Orthorhombic Ru3Zn2Si from first principles

This crystal was built from Ru3Al2Si (Cmmm) by replacing Al by Zn.

We optimised the atoms and lattice with plane-wave r2SCAN in our DFT code, keeping the symmetry. For comparison we relaxed it with the hybrid HSE06 (our DFT code), PBEsol (our DFT code) and the machine-learned potential SevenNet-l3i5.

Computing times, on virtual CPUs of a shared AMD EPYC server
Method | k-points | One run
r2SCAN (our DFT code) | 9×9×12 | 96 s on 1 CPU
r2SCAN (VASP) | 9×9×12 | not given
PBEsol (our DFT code) | 9×9×12 | 46 s on 1 CPU
MS0 (VASP) | 9×9×12 | not given
r2SCAN+rVV10 (our DFT code) | 9×9×12 | 52 s on 1 CPU
HSE06 (our DFT code) | 7×7×10 | 2.1 min on 4 CPUs
SevenNet-l3i5 | n/a | under 1 s on 1 CPU
One run is the wall time to compute the 6-atom cell from scratch, at fixed geometry with those k-points, plus any analysis of its bands, orbitals and charges, which differs between methods.

HSE06 tends to make a metal's bands too wide and its moments too large, so a GGA is often nearer to measurement. The density of states is a broadened average over interpolated bands, and can be 20% or more from the value at the Fermi level itself.

data_Ru3Zn2Si
_symmetry_space_group_name_H-M 'Cmmm'
_symmetry_Int_Tables_number 65
_cell_length_a 4.212
_cell_length_b 12.717
_cell_length_c 2.921
_cell_angle_alpha 90
_cell_angle_beta 90
_cell_angle_gamma 90
loop_
_atom_site_label
_atom_site_fract_x
_atom_site_fract_y
_atom_site_fract_z
Zn1 0 0.1749 0.5
Si1 0 0.5 0.5
Ru1 0 0 0
Ru2 0 0.3475 0

At 0 K, r2SCAN finds no imaginary vibration at the zone centre, though SevenNet-l3i5 finds it unstable, with imaginary vibration at the zone centre (down to 45i cm⁻¹).

Property | Method and value
Formation energy (eV/atom) | r2SCAN gives −0.225, HSE06 gives −0.265, PBEsol gives −0.216, SevenNet-l3i5 gives −0.192
Volume per atom (Å³) | r2SCAN gives 13.04, HSE06 gives 13.01, PBEsol gives 12.91, SevenNet-l3i5 gives 13.67
Bulk modulus (GPa) | HSE06 gives 218, PBEsol gives 224, SevenNet-l3i5 gives 196
Density of states at E_F (states/eV per atom) | r2SCAN gives 0.93, HSE06 gives 0.61, PBEsol gives 0.96
Shear modulus (GPa) | HSE06 gives 102, PBEsol gives 88, SevenNet-l3i5 gives 53
Debye temperature from elasticity (K) | HSE06 gives 454, PBEsol gives 423, SevenNet-l3i5 gives 333

It has no band gap in r2SCAN, and the states at the Fermi level are mainly Ru d. It has none in HSE06 either.